Relaxed structures: Li3Sb

The amount of Pb in Li3Sb was varied, by putting it in place of one Li atom (next to 8 Li) in cells of 32, 16 and 8 atoms. In each cell the atoms and the lattice relaxed.

Pb substituting for Li (next to 8 Li) in Li3Sb (Fm-3m), 4.17% Pb, relaxed in PBE (GPAW):
{"group": "Fm-3m", "cell": {"a": 13.305}, "sites": [["Li", "4a", 0, 0, 0], ["Li", "24d", 0, 0.25, 0.25], ["Li", "32f", 0.1248, 0.1248, 0.1248], ["Li", "32f", 0.1267, 0.1267, 0.3733], ["Pb", "4b", 0, 0, 0.5], ["Sb", "8c", 0.25, 0.25, 0.25], ["Sb", "24e", 0, 0, 0.2446]]}

Pb substituting for Li (next to 8 Li) in Li3Sb (Fm-3m), 8.33% Pb, relaxed in PBE (GPAW):
{"group": "Pm-3m", "cell": {"a": 6.74}, "sites": [["Li", "3d", 0, 0, 0.5], ["Li", "8g", 0.2485, 0.2485, 0.2485], ["Pb", "1b", 0.5, 0.5, 0.5], ["Sb", "1a", 0, 0, 0], ["Sb", "3c", 0, 0.5, 0.5]]}

Pb substituting for Li (next to 8 Li) in Li3Sb (Fm-3m), 16.7% Pb, relaxed in PBE (GPAW):
8
Lattice="-2.4262 -4.2022 0 2.4262 -1.4007 3.9619 -4.8991 2.8285 4.0001" pbc="T T T"
Sb 0 0 0
Li -2.426 -1.401 0.991
Li 0 -2.801 1.981
Pb -2.45 1.414 2
Li -4.899 0.027 3.01
Li 0 0 2.972
Sb -2.45 -1.387 3.981
Li -2.473 1.428 4.991
